Relaxed structures from a DFT study of interstitial Ti in AlF3 (R-3c)

They can include metastable forms and reference structures, such as a clean host or a free molecule. Learned potentials proposed many of the starting structures, and made any amorphous part.

A periodic cell (Al16F48Ti, charge +4), relaxed in r2SCAN:
65
Lattice="-4.884 -8.4593 0 -9.768 0 0 -4.884 -2.8198 -8.323" pbc="T T T"
Al -14.722 -11.265 -8.304
Al -9.766 -11.221 -8.288
Al -17.076 -7.102 -8.292
Al -12.187 -6.976 -8.286
F -13.659 -7.477 -7.462
F -11.223 -8.165 -7.377
F -9.307 -9.858 -7.281
F -16.107 -8.185 -7.307
F -11.788 -5.606 -7.282
F -8.842 -3.961 -7.265
F -11.26 -3.122 -7.316
F -14.21 -9.939 -7.214
F -8.766 -7.343 -7.244
F -6.837 -5.664 -7.217
F -13.723 -3.914 -7.242
F -6.364 -3.044 -7.228
Al -7.352 -4.212 -6.445
Al -14.684 -8.47 -6.308
Al -9.788 -8.495 -6.28
Al -12.211 -4.175 -6.28
F -15.027 -6.951 -5.325
F -10.861 -9.597 -5.2
F -15.671 -9.467 -5.185
F -8.409 -8.79 -5.164
F -13.244 -8.699 -5.248
F -10.325 -7.115 -5.249
F -13.113 -5.288 -5.19
F -10.714 -4.566 -5.223
F -12.635 -2.824 -5.215
F -8.234 -5.279 -5.018
F -6.03 -4.489 -5.001
F -7.812 -2.98 -4.992
Al -17.114 -9.882 -4.213
Al -12.302 -9.665 -4.185
Al -9.995 -5.796 -4.208
Al -14.425 -5.745 -4.202
Ti -7.345 -4.359 -3.453
F -6.365 -6.01 -3.299
F -8.786 -6.682 -3.155
F -9.209 -4.223 -3.167
F -3.919 -1.827 -3.16
F -11.734 -8.469 -3.056
F -6.938 -8.501 -3.109
F -13.658 -6.823 -3.092
F -11.285 -5.941 -3.078
F -4.576 -4.313 -3.073
F -6.489 -2.713 -3.102
F -11.2 -2.505 -3.136
F -8.793 -1.707 -3.126
Al -7.379 -7.208 -2.048
Al -12.229 -7.063 -1.979
Al -4.714 -2.815 -1.961
Al -9.88 -2.655 -1.978
F -7.629 -5.381 -1.518
F -8.302 -3.114 -1.155
F -5.313 -1.389 -1.091
F -13.224 -8.17 -1.009
F -8.368 -8.097 -0.965
F -10.764 -7.327 -1.017
F -5.928 -7.307 -1.05
F -12.707 -5.625 -1.037
F -10.732 -3.89 -1.031
F -5.86 -3.841 -1.039
F -3.33 -3.106 -0.978
F -10.321 -1.32 -0.97

A periodic cell (Al16F48Ti, charge +2, atomic moments summing to 1.8 μB), relaxed in r2SCAN:
65
Lattice="-4.884 -8.4593 0 -9.768 0 0 -4.884 -2.8198 -8.323" pbc="T T T"
Al -19.51 -11.262 -8.315
Al -14.683 -11.263 -8.317
Al -17.092 -7.083 -8.317
Al -12.209 -7.049 -8.3
F -14.201 -9.884 -7.273
F -9.31 -9.866 -7.295
F -16.099 -8.155 -7.296
F -11.188 -8.133 -7.323
F -13.655 -7.393 -7.321
F -8.763 -7.357 -7.276
F -6.869 -5.66 -7.273
F -11.785 -5.623 -7.323
F -13.671 -3.91 -7.272
F -8.793 -3.911 -7.275
F -11.223 -3.128 -7.295
F -6.322 -3.118 -7.275
Al -7.328 -4.23 -6.38
Al -14.671 -8.465 -6.275
Al -9.754 -8.474 -6.275
Al -12.207 -4.21 -6.275
F -15.648 -9.525 -5.204
F -10.791 -9.538 -5.229
F -8.345 -8.789 -5.205
F -13.227 -8.749 -5.223
F -10.231 -7.081 -5.225
F -15.074 -7.028 -5.239
F -13.174 -5.318 -5.222
F -10.761 -4.578 -5.239
F -12.635 -2.832 -5.206
F -8.307 -5.267 -5.135
F -5.941 -4.557 -5.129
F -7.734 -2.861 -5.127
Al -17.094 -9.869 -4.198
Al -12.214 -9.723 -4.187
Al -14.525 -5.708 -4.189
Al -9.894 -5.716 -4.191
Ti -7.328 -4.231 -3.41
F -6.902 -8.47 -3.129
F -11.744 -8.423 -3.11
F -13.633 -6.765 -3.112
F -8.744 -6.665 -3.136
F -11.259 -5.961 -3.118
F -6.273 -6.033 -3.118
F -9.414 -4.238 -3.126
F -4.507 -4.239 -3.133
F -11.212 -2.477 -3.129
F -6.292 -2.42 -3.118
F -8.733 -1.777 -3.135
F -3.863 -1.742 -3.126
Al -7.337 -7.146 -2.04
Al -12.211 -7.05 -2.032
Al -9.847 -2.763 -2.041
Al -4.794 -2.779 -2.038
F -7.713 -5.615 -1.124
F -5.923 -3.869 -1.113
F -8.33 -3.201 -1.129
F -13.197 -8.158 -1.037
F -8.348 -8.156 -1.024
F -5.886 -7.39 -1.034
F -10.76 -7.349 -1.036
F -12.677 -5.641 -1.037
F -10.78 -3.9 -1.036
F -3.416 -3.147 -1.017
F -10.217 -1.389 -1.015
F -5.312 -1.4 -1.036

A periodic cell (Al16F48Ti, atomic moments summing to 1.7 μB), relaxed in r2SCAN:
65
Lattice="-4.884 -8.4593 0 -9.768 0 0 -4.884 -2.8198 -8.323" pbc="T T T"
F -6.749 -5.67 -7.463
F -8.867 -4.017 -7.476
F -6.363 -3.005 -7.45
F -9.334 -9.86 -7.307
F -16.08 -8.133 -7.309
F -11.202 -8.135 -7.338
F -13.648 -7.38 -7.329
F -11.774 -5.635 -7.333
F -11.217 -3.158 -7.315
F -14.223 -9.871 -7.238
F -8.768 -7.383 -7.248
F -13.643 -3.897 -7.238
Al -7.334 -4.229 -6.597
Al -9.818 -8.488 -6.247
Al -14.65 -8.403 -6.245
Al -12.158 -4.259 -6.245
F -10.89 -9.578 -5.256
F -15.059 -6.932 -5.254
F -10.675 -4.643 -5.258
F -15.667 -9.435 -5.19
F -8.411 -8.853 -5.198
F -12.541 -2.858 -5.193
F -13.226 -8.523 -5.139
F -10.427 -7.194 -5.145
F -12.974 -5.424 -5.133
F -8.393 -5.945 -4.955
F -5.327 -4.327 -4.981
F -8.268 -2.444 -4.953
Al -17.093 -9.866 -4.192
Al -12.297 -9.674 -4.122
Al -9.891 -5.816 -4.127
Al -14.442 -5.662 -4.128
Ti -7.329 -4.232 -4.144
F -6.977 -8.441 -3.151
F -6.309 -5.977 -3.173
F -9.351 -4.232 -3.183
F -6.319 -2.479 -3.184
F -3.857 -1.818 -3.159
F -11.676 -8.4 -3.067
F -13.648 -6.832 -3.068
F -11.31 -5.915 -3.077
F -11.151 -2.424 -3.149
F -8.947 -6.78 -2.873
F -4.312 -4.346 -2.892
F -8.727 -1.546 -2.871
Al -7.342 -7.075 -2.071
Al -9.783 -2.791 -2.071
Al -4.854 -2.817 -2.076
Al -12.211 -7.049 -2.012
F -5.814 -7.391 -1.158
F -10.821 -3.963 -1.166
F -5.35 -1.335 -1.169
F -7.698 -5.633 -1.069
F -5.919 -3.844 -1.068
F -8.358 -3.202 -1.068
F -13.154 -8.172 -0.994
F -8.289 -8.126 -0.973
F -10.769 -7.299 -0.991
F -12.714 -5.671 -0.995
F -3.468 -3.117 -0.981
F -10.221 -1.447 -0.969
Al -14.618 -8.455 -0.017
Al -9.792 -8.432 -0.024
Al -12.222 -4.261 -0.022
Al -7.325 -4.228 -0.013

A periodic cell (Al16F48Ti, charge -2), relaxed in r2SCAN:
65
Lattice="-4.884 -8.4593 0 -9.768 0 0 -4.884 -2.8198 -8.323" pbc="T T T"
Al -9.884 -11.216 -8.301
Al -7.294 -6.99 -8.307
F -11.184 -8.141 -7.389
F -8.866 -3.866 -7.418
F -11.258 -3.094 -7.364
F -16.034 -8.04 -7.275
F -8.744 -7.397 -7.292
F -13.617 -7.299 -7.268
F -11.732 -5.598 -7.286
F -6.879 -5.577 -7.338
F -13.694 -3.87 -7.28
F -9.334 -9.9 -7.22
F -14.265 -9.827 -7.23
F -6.388 -3.184 -7.177
Al -9.791 -8.477 -6.281
Al -12.228 -4.167 -6.306
Al -14.6 -8.365 -6.225
Al -7.585 -4.247 -6.241
F -10.452 -7.072 -5.398
F -8.367 -8.879 -5.27
F -12.595 -2.757 -5.261
F -10.782 -9.513 -5.187
F -15.626 -9.408 -5.175
F -13.139 -8.679 -5.219
F -14.784 -6.956 -5.193
F -13.1 -5.244 -5.198
F -10.839 -4.453 -5.233
F -7.869 -2.602 -5.216
F -5.731 -4.477 -5.003
F -7.281 -6.704 -4.9
Al -9.878 -5.749 -4.381
Al -17.069 -9.834 -4.186
Al -12.22 -9.779 -4.144
Al -14.457 -5.583 -4.103
Ti -7.606 -5.15 -3.886
F -9.539 -8.068 -3.175
F -11.11 -2.459 -3.175
F -6.322 -2.515 -3.156
F -6.993 -8.503 -3.068
F -13.522 -6.726 -3.129
F -11.228 -5.927 -3.139
F -3.794 -1.855 -3.148
F -8.779 -1.495 -3.054
F -11.831 -8.455 -3.035
F -4.208 -4.178 -3.041
F -8.938 -3.876 -3.023
F -5.942 -5.815 -2.925
Al -8.188 -7.186 -2.598
Al -4.844 -2.783 -2.086
Al -12.2 -7.015 -2.038
Al -9.711 -2.673 -2.032
F -7.902 -5.414 -1.061
F -10.747 -3.838 -1.081
F -5.885 -3.797 -1.058
F -5.336 -1.321 -1.132
F -13.208 -8.07 -0.972
F -8.386 -7.979 -0.988
F -10.795 -7.241 -0.982
F -12.615 -5.566 -1.032
F -3.457 -3.075 -0.969
F -10.277 -1.359 -1.002
F -5.896 -7.335 -0.929
F -8.314 -2.899 -0.897
Al -9.811 -8.37 -0.036
Al -7.33 -4.182 -0.027

A periodic cell (Al16F48Ti, charge -4, atomic moments summing to 1.6 μB), relaxed in r2SCAN:
65
Lattice="-4.884 -8.4593 0 -9.768 0 0 -4.884 -2.8198 -8.323" pbc="T T T"
Al -7.308 -6.963 -8.305
F -11.812 -5.63 -7.453
F -9.475 -9.761 -7.426
F -13.707 -7.387 -7.357
F -8.806 -7.386 -7.413
F -11.159 -3.133 -7.373
F -16.08 -8.111 -7.329
F -11.29 -8.074 -7.318
F -13.62 -3.681 -7.345
F -6.934 -5.599 -7.217
F -8.807 -3.871 -7.208
F -6.352 -3.146 -7.131
F -14.327 -9.977 -6.916
Al -12.073 -4.206 -6.356
Al -9.852 -8.419 -6.341
Al -14.659 -8.376 -6.235
Al -7.565 -4.33 -5.948
F -8.519 -9.144 -5.385
F -13.158 -5.24 -5.411
F -10.734 -4.544 -5.369
F -10.122 -7.018 -5.327
F -14.93 -6.905 -5.266
F -10.874 -9.451 -5.227
F -13.201 -8.616 -5.187
F -7.583 -7.114 -5.241
F -12.501 -2.826 -5.22
F -7.834 -2.625 -5.162
F -15.7 -9.339 -5.136
F -5.775 -4.436 -5.112
Al -8.775 -6.296 -4.286
Al -7.363 -9.805 -4.202
Al -14.414 -5.514 -4.242
Al -12.269 -9.739 -4.138
F -13.339 -6.619 -3.364
F -9.25 -7.773 -3.173
F -4.171 -4.065 -3.216
F -3.92 -1.721 -3.214
F -11.761 -8.459 -3.056
F -6.908 -8.452 -3.132
F -9.295 -3.782 -3.063
F -6.353 -2.497 -3.129
F -11.286 -2.38 -3.093
F -8.867 -1.42 -3.122
F -5.748 -5.836 -2.987
Ti -7.46 -4.696 -2.954
F -11.015 -5.955 -2.946
Al -12.14 -6.94 -2.112
Al -4.77 -2.736 -2.078
Al -7.811 -7.171 -2.03
Al -9.851 -2.567 -2.028
F -13.497 -7.914 -1.207
F -8.194 -8.766 -1.072
F -12.631 -5.518 -1.077
F -5.559 -3.875 -1.058
F -3.312 -2.996 -1.054
F -5.367 -1.393 -1.076
F -10.754 -3.752 -0.973
F -10.476 -1.236 -1.044
F -11.042 -7.51 -0.899
F -6.228 -7.321 -0.925
F -8.492 -2.569 -0.923
F -8.931 -6.719 -0.705
Al -7.43 -4.234 -0.258
Al -9.65 -8.35 -0.031
Al -5.083 -8.361 -0.009

A periodic cell (Al16F48Ti, charge -3, atomic moments summing to 0.9 μB), relaxed in r2SCAN:
65
Lattice="-4.884 -8.4593 0 -9.768 0 0 -4.884 -2.8198 -8.323" pbc="T T T"
Al -7.318 -6.971 -8.295
F -9.463 -9.773 -7.411
F -11.284 -8.075 -7.369
F -13.701 -7.404 -7.387
F -8.819 -7.382 -7.41
F -11.784 -5.636 -7.444
F -13.605 -3.7 -7.355
F -11.157 -3.123 -7.364
F -16.09 -8.111 -7.315
F -6.955 -5.602 -7.205
F -8.813 -3.881 -7.194
F -6.35 -3.164 -7.142
F -14.318 -9.981 -6.92
Al -9.853 -8.423 -6.344
Al -12.062 -4.195 -6.344
Al -14.661 -8.384 -6.243
Al -7.541 -4.308 -5.97
F -8.499 -9.091 -5.371
F -13.152 -5.232 -5.416
F -10.161 -7.023 -5.334
F -14.925 -6.896 -5.308
F -10.725 -4.546 -5.344
F -10.874 -9.456 -5.249
F -13.206 -8.616 -5.189
F -7.611 -7.017 -5.167
F -12.507 -2.812 -5.218
F -7.825 -2.645 -5.161
F -15.689 -9.327 -5.124
F -5.813 -4.436 -5.108
Al -8.88 -6.207 -4.301
Al -14.418 -5.524 -4.273
Al -7.352 -9.795 -4.201
Al -12.266 -9.734 -4.158
F -13.358 -6.595 -3.347
F -4.231 -4.074 -3.224
F -3.908 -1.701 -3.203
F -11.758 -8.448 -3.079
F -6.911 -8.434 -3.119
F -9.208 -7.676 -3.15
F -5.825 -5.884 -3.071
F -6.35 -2.483 -3.147
F -11.253 -2.391 -3.106
F -8.839 -1.486 -3.113
F -10.993 -5.956 -2.98
F -9.242 -3.88 -2.959
Ti -7.384 -4.68 -2.902
Al -12.127 -6.937 -2.121
Al -4.776 -2.719 -2.088
Al -7.796 -7.193 -1.998
Al -9.844 -2.591 -2.018
F -13.478 -7.918 -1.209
F -5.689 -3.898 -1.182
F -8.208 -8.76 -1.057
F -12.614 -5.52 -1.083
F -5.378 -1.412 -1.06
F -10.77 -3.743 -0.961
F -3.364 -3.03 -1.045
F -10.432 -1.248 -1.044
F -11.014 -7.511 -0.918
F -6.216 -7.328 -0.929
F -8.462 -2.66 -0.908
F -8.907 -6.688 -0.704
Al -7.444 -4.213 -0.216
Al -9.658 -8.353 -0.015
Al -5.057 -8.367 -0.007

A periodic cell (Al16F48Ti, charge -1, atomic moments summing to 0.9 μB), relaxed in r2SCAN:
65
Lattice="-4.884 -8.4593 0 -9.768 0 0 -4.884 -2.8198 -8.323" pbc="T T T"
F -6.741 -5.678 -7.492
F -8.905 -3.957 -7.463
F -11.215 -8.161 -7.397
F -13.638 -7.45 -7.368
F -11.286 -3.141 -7.405
F -9.409 -9.876 -7.314
F -16.096 -8.119 -7.292
F -8.76 -7.407 -7.295
F -11.794 -5.648 -7.32
F -13.699 -3.872 -7.317
F -6.429 -3.153 -7.33
F -14.307 -9.888 -7.188
Al -7.497 -4.426 -6.509
Al -9.825 -8.486 -6.273
Al -12.22 -4.206 -6.315
Al -14.661 -8.384 -6.22
F -10.392 -7.124 -5.29
F -14.931 -6.892 -5.267
F -10.798 -4.49 -5.286
F -12.631 -2.77 -5.29
F -10.864 -9.565 -5.238
F -8.411 -8.817 -5.214
F -13.226 -8.672 -5.167
F -13.044 -5.337 -5.223
F -15.7 -9.381 -5.142
F -5.52 -4.348 -5.049
F -8.05 -2.675 -4.971
Al -9.784 -5.728 -4.315
Al -2.477 -1.422 -4.177
Al -12.272 -9.777 -4.121
Al -14.416 -5.524 -4.119
Ti -7.471 -4.602 -4.095
F -7.229 -6.715 -3.991
F -13.593 -6.776 -3.165
F -11.282 -5.891 -3.193
F -6.357 -2.562 -3.15
F -11.195 -2.534 -3.195
F -3.958 -1.724 -3.204
F -11.704 -8.441 -3.087
F -4.037 -4.108 -3.076
F -9.239 -4.094 -2.975
F -6.985 -8.724 -2.889
F -9.201 -6.97 -2.88
F -8.769 -1.55 -2.949
F -5.881 -5.431 -2.839
Al -7.486 -7.102 -2.263
Al -12.197 -7.012 -2.104
Al -4.838 -2.795 -2.105
Al -9.809 -2.75 -2.05
F -7.747 -5.568 -1.222
F -5.346 -1.302 -1.192
F -13.262 -8.08 -1.054
F -5.961 -7.371 -1.146
F -12.714 -5.627 -1.073
F -10.814 -3.947 -1.126
F -10.843 -7.265 -0.985
F -5.87 -3.778 -1.023
F -8.368 -3.063 -0.966
F -3.466 -3.072 -0.973
F -10.301 -1.407 -1.013
F -8.338 -8.024 -0.926
Al -9.83 -8.39 -0.052
Al -12.219 -4.269 -0.054
Al -7.335 -4.225 -0.067
Al -4.982 -8.425 -0.046

A periodic cell (Al16F48Ti, charge +1, atomic moments summing to 1 μB), relaxed in r2SCAN:
65
Lattice="-4.884 -8.4593 0 -9.768 0 0 -4.884 -2.8198 -8.323" pbc="T T T"
F -6.768 -5.67 -7.405
F -8.874 -3.997 -7.406
F -6.355 -3.003 -7.396
F -9.322 -9.855 -7.304
F -16.085 -8.139 -7.304
F -11.198 -8.135 -7.321
F -13.654 -7.384 -7.316
F -11.78 -5.631 -7.32
F -11.228 -3.151 -7.314
F -14.217 -9.887 -7.232
F -8.758 -7.365 -7.239
F -13.665 -3.895 -7.229
Al -7.336 -4.215 -6.638
Al -9.798 -8.482 -6.249
Al -14.659 -8.421 -6.248
Al -12.172 -4.246 -6.247
F -10.85 -9.57 -5.231
F -15.659 -9.463 -5.183
F -8.391 -8.831 -5.192
F -15.07 -6.963 -5.233
F -10.694 -4.617 -5.239
F -12.572 -2.853 -5.19
F -13.229 -8.561 -5.145
F -10.386 -7.173 -5.146
F -13.009 -5.407 -5.137
F -8.408 -5.78 -5.027
F -5.451 -4.434 -5.046
F -8.115 -2.508 -5.03
Al -17.096 -9.87 -4.183
Ti -7.311 -4.226 -4.184
Al -12.272 -9.653 -4.134
Al -9.912 -5.799 -4.13
Al -14.436 -5.695 -4.123
F -6.354 -5.943 -3.195
F -9.277 -4.208 -3.201
F -6.349 -2.544 -3.196
F -3.875 -1.813 -3.151
F -11.667 -8.405 -3.059
F -6.964 -8.442 -3.137
F -13.653 -6.846 -3.057
F -11.308 -5.904 -3.069
F -11.156 -2.444 -3.139
F -8.909 -6.755 -2.936
F -4.349 -4.334 -2.945
F -8.721 -1.598 -2.939
Al -7.351 -7.082 -2.054
Al -9.79 -2.779 -2.05
Al -4.846 -2.826 -2.056
Al -12.209 -7.047 -2.002
F -5.825 -7.382 -1.139
F -7.711 -5.638 -1.062
F -10.807 -3.956 -1.141
F -5.914 -3.854 -1.06
F -8.356 -3.19 -1.063
F -5.351 -1.351 -1.147
F -13.147 -8.185 -0.999
F -8.306 -8.143 -0.975
F -10.76 -7.29 -0.998
F -12.724 -5.669 -0.998
F -3.45 -3.118 -0.977
F -10.226 -1.425 -0.97
Al -14.607 -8.439 -0.015
Al -9.81 -8.429 -0.022
Al -12.218 -4.274 -0.019
Al -7.327 -4.23 0

A periodic cell (Al16F48Ti, charge +1, atomic moments summing to 2.5 μB), relaxed in r2SCAN:
65
Lattice="-4.884 -8.4593 0 -9.768 0 0 -4.884 -2.8198 -8.323" pbc="T T T"
Al -14.664 -11.263 -8.311
Al -7.334 -7.068 -8.311
Al -14.633 -2.817 -8.311
F -14.207 -9.87 -7.258
F -9.327 -9.871 -7.289
F -16.094 -8.136 -7.289
F -11.197 -8.134 -7.328
F -13.651 -7.383 -7.319
F -8.774 -7.369 -7.265
F -6.862 -5.652 -7.278
F -11.777 -5.629 -7.327
F -13.655 -3.909 -7.258
F -8.791 -3.923 -7.279
F -11.206 -3.139 -7.282
F -6.33 -3.114 -7.28
Al -7.327 -4.229 -6.358
Al -9.781 -8.474 -6.26
Al -14.658 -8.44 -6.259
Al -12.191 -4.233 -6.26
F -15.65 -9.506 -5.197
F -10.801 -9.542 -5.221
F -8.359 -8.798 -5.201
F -13.222 -8.637 -5.18
F -10.329 -7.13 -5.184
F -15.077 -7.015 -5.23
F -8.431 -5.533 -5.209
F -13.083 -5.382 -5.188
F -10.751 -4.584 -5.229
F -5.643 -4.534 -5.21
F -12.62 -2.839 -5.201
F -7.9 -2.618 -5.214
Al -17.095 -9.869 -4.188
Al -12.241 -9.708 -4.172
Al -14.497 -5.694 -4.173
Al -9.893 -5.747 -4.173
Ti -7.327 -4.23 -3.812
F -6.917 -8.466 -3.127
F -11.729 -8.42 -3.082
F -13.638 -6.783 -3.084
F -8.807 -6.727 -3.078
F -6.276 -6.025 -3.139
F -11.271 -5.949 -3.091
F -4.422 -4.263 -3.079
F -9.406 -4.239 -3.145
F -11.201 -2.469 -3.127
F -6.294 -2.425 -3.145
F -3.862 -1.758 -3.126
F -8.757 -1.699 -3.088
Al -7.336 -7.106 -2.057
Al -9.813 -2.784 -2.058
Al -4.831 -2.8 -2.057
Al -12.211 -7.05 -2.015
F -5.874 -7.399 -1.052
F -7.725 -5.638 -1.086
F -5.91 -3.87 -1.09
F -8.347 -3.179 -1.088
F -5.309 -1.387 -1.053
F -13.19 -8.162 -1.013
F -8.326 -8.146 -1.006
F -10.76 -7.343 -1.011
F -12.681 -5.646 -1.012
F -10.793 -3.901 -1.046
F -3.44 -3.136 -1
F -10.217 -1.41 -1
Al -7.327 -4.229 -0.01

A periodic cell (Al16F48Ti, charge +3, atomic moments summing to 0.9 μB), relaxed in r2SCAN:
65
Lattice="-4.884 -8.4593 0 -9.768 0 0 -4.884 -2.8198 -8.323" pbc="T T T"
Al -14.694 -11.262 -8.317
Al -9.745 -11.246 -8.311
Al -17.082 -7.097 -8.306
Al -12.189 -7.046 -8.3
F -14.195 -9.886 -7.268
F -9.304 -9.868 -7.299
F -16.094 -8.161 -7.295
F -11.192 -8.153 -7.343
F -13.648 -7.39 -7.349
F -8.763 -7.357 -7.275
F -11.786 -5.613 -7.341
F -13.683 -3.906 -7.266
F -8.81 -3.921 -7.256
F -11.226 -3.123 -7.297
F -6.335 -3.108 -7.262
F -6.845 -5.674 -7.247
Al -7.333 -4.242 -6.411
Al -14.671 -8.453 -6.282
Al -9.752 -8.488 -6.288
Al -12.204 -4.2 -6.282
F -10.798 -9.56 -5.227
F -15.644 -9.506 -5.2
F -8.357 -8.794 -5.203
F -13.23 -8.742 -5.226
F -10.255 -7.107 -5.244
F -15.067 -6.991 -5.238
F -13.163 -5.31 -5.224
F -10.737 -4.589 -5.241
F -12.62 -2.834 -5.2
F -8.265 -5.277 -5.07
F -7.737 -2.917 -5.056
F -6.007 -4.51 -5.029
Al -17.094 -9.863 -4.206
Al -12.214 -9.685 -4.193
Al -9.933 -5.77 -4.208
Al -14.489 -5.697 -4.176
Ti -7.395 -4.189 -3.44
F -6.348 -5.907 -3.161
F -11.736 -8.442 -3.085
F -6.899 -8.447 -3.142
F -13.654 -6.778 -3.094
F -8.766 -6.672 -3.14
F -11.277 -5.963 -3.121
F -9.35 -4.265 -3.114
F -4.463 -4.246 -3.119
F -11.195 -2.479 -3.138
F -6.323 -2.531 -3.137
F -8.714 -1.815 -3.146
F -3.862 -1.75 -3.118
Al -7.358 -7.157 -2.041
Al -12.218 -7.052 -2.013
Al -4.747 -2.798 -2.012
Al -9.874 -2.731 -2.014
F -7.723 -5.556 -1.223
F -8.28 -3.209 -1.227
F -5.903 -3.882 -1.121
F -13.203 -8.166 -1.034
F -8.353 -8.158 -1.018
F -5.899 -7.364 -1.049
F -10.758 -7.347 -1.038
F -12.673 -5.638 -1.035
F -10.758 -3.903 -1.031
F -3.379 -3.133 -0.991
F -10.23 -1.37 -1.003
F -5.314 -1.413 -1.047

A periodic cell (Al16F48Ti, charge +4), relaxed in r2SCAN:
65
Lattice="-4.884 -8.4593 0 -9.768 0 0 -4.884 -2.8198 -8.323" pbc="T T T"
Al -12.14 -7.061 -8.287
Al -9.812 -2.829 -8.304
F -11.094 -8.26 -7.358
Ti -5.327 -3.55 -7.4
F -16.082 -8.015 -7.287
F -13.567 -7.402 -7.256
F -6.763 -5.162 -7.332
F -11.316 -3.225 -7.328
F -9.427 -10.424 -7.177
F -14.271 -9.912 -7.223
F -8.722 -7.445 -7.246
F -11.582 -5.779 -7.162
F -13.56 -4.452 -7.186
F -9.017 -4.005 -7.19
F -6.94 -2.742 -7.055
Al -14.651 -8.434 -6.272
Al -9.782 -8.417 -6.177
Al -12.002 -4.386 -6.141
Al -7.711 -4.139 -6.076
F -5.754 -4.227 -5.465
F -15.093 -6.929 -5.281
F -10.777 -9.588 -5.24
F -15.678 -9.486 -5.189
F -8.348 -8.897 -5.219
F -10.245 -7.069 -5.161
F -12.608 -2.958 -5.221
F -13.261 -8.793 -5.134
F -8.244 -5.471 -5.132
F -10.585 -4.542 -5.123
F -13.092 -5.391 -5.03
F -7.991 -2.852 -4.895
Al -12.16 -9.804 -4.165
Al -4.894 -5.592 -4.198
Al -12.2 -1.546 -4.231
Al -9.735 -5.737 -4.101
F -11.738 -8.386 -3.166
F -6.39 -5.942 -3.222
F -13.854 -6.977 -3.09
F -8.783 -6.887 -3.119
F -11.21 -5.918 -3.1
F -9.205 -4.342 -3.068
F -4.521 -4.234 -3.139
F -11.113 -2.532 -3.118
F -6.359 -2.411 -3.091
F -3.779 -1.767 -3.1
F -6.522 -8.493 -3.017
F -8.962 -1.422 -2.919
Al -14.642 -8.365 -2.184
Al -9.737 -3.023 -2.082
Al -4.89 -2.79 -2.067
Al -12.052 -7.035 -2.04
Al -7.416 -6.943 -2.025
F -13.193 -8.171 -1.187
F -5.842 -7.288 -1.159
F -12.692 -5.683 -1.088
F -7.807 -5.565 -1.05
F -5.896 -3.873 -1.052
F -5.303 -1.354 -1.089
F -8.276 -8.127 -0.984
F -10.706 -7.313 -0.996
F -10.797 -3.851 -0.974
F -3.461 -3.157 -0.991
F -8.349 -3.084 -0.998
F -10.286 -1.26 -0.939
Al -12.267 -4.297 -0.05

A periodic cell (Al16F48Ti, charge +3, atomic moments summing to 0.9 μB), relaxed in r2SCAN:
65
Lattice="-4.884 -8.4593 0 -9.768 0 0 -4.884 -2.8198 -8.323" pbc="T T T"
Al -17.042 -7.207 -8.259
Al -9.842 -2.823 -8.267
Al -19.396 -11.182 -8.233
Al -12.171 -7.091 -8.245
F -6.892 -5.522 -7.558
F -8.643 -3.92 -7.434
F -14.176 -9.903 -7.284
F -11.166 -8.185 -7.26
F -13.63 -7.376 -7.265
F -11.706 -5.671 -7.268
F -13.599 -3.91 -7.273
F -6.258 -3.156 -7.312
F -9.209 -9.827 -7.22
F -16.024 -8.17 -7.24
F -8.708 -7.374 -7.246
F -11.203 -3.172 -7.239
Al -14.57 -8.481 -6.218
Al -9.749 -8.45 -6.203
Al -12.172 -4.297 -6.218
Al -7.281 -4.208 -6.207
F -8.295 -5.334 -5.277
F -5.846 -4.625 -5.264
F -15.58 -9.59 -5.167
F -10.703 -9.583 -5.182
F -13.145 -8.774 -5.212
F -15.065 -7.102 -5.176
F -10.195 -7.067 -5.192
F -13.17 -5.363 -5.209
F -10.733 -4.56 -5.171
F -12.638 -2.868 -5.154
F -7.752 -2.815 -5.236
F -8.29 -8.754 -5.129
Al -17.054 -9.894 -4.299
Al -12.186 -9.858 -4.198
Al -14.59 -5.675 -4.189
Al -9.723 -5.684 -4.189
F -4.44 -4.205 -3.166
F -11.741 -8.499 -3.118
F -8.662 -6.758 -3.142
F -13.6 -6.716 -3.115
F -11.126 -5.994 -3.104
F -6.251 -5.964 -3.123
F -9.244 -4.284 -3.144
F -6.371 -2.528 -3.145
F -8.756 -1.751 -3.127
F -11.229 -2.449 -2.967
F -3.765 -1.739 -2.953
F -6.857 -8.61 -2.927
Al -12.161 -7.076 -2.117
Al -7.249 -6.928 -2.077
Al -9.566 -2.933 -2.11
Al -5.045 -2.922 -2.114
Ti -2.383 -1.557 -1.301
F -8.248 -8.234 -1.058
F -10.719 -7.419 -1.053
F -10.789 -3.836 -1.076
F -3.463 -3.203 -1.052
F -13.164 -8.14 -1.032
F -5.86 -7.409 -1.009
F -12.588 -5.672 -1.038
F -7.776 -5.663 -0.991
F -5.881 -3.999 -1.032
F -8.254 -3.161 -1
F -5.26 -1.466 -1.037
F -10.174 -1.409 -1.021
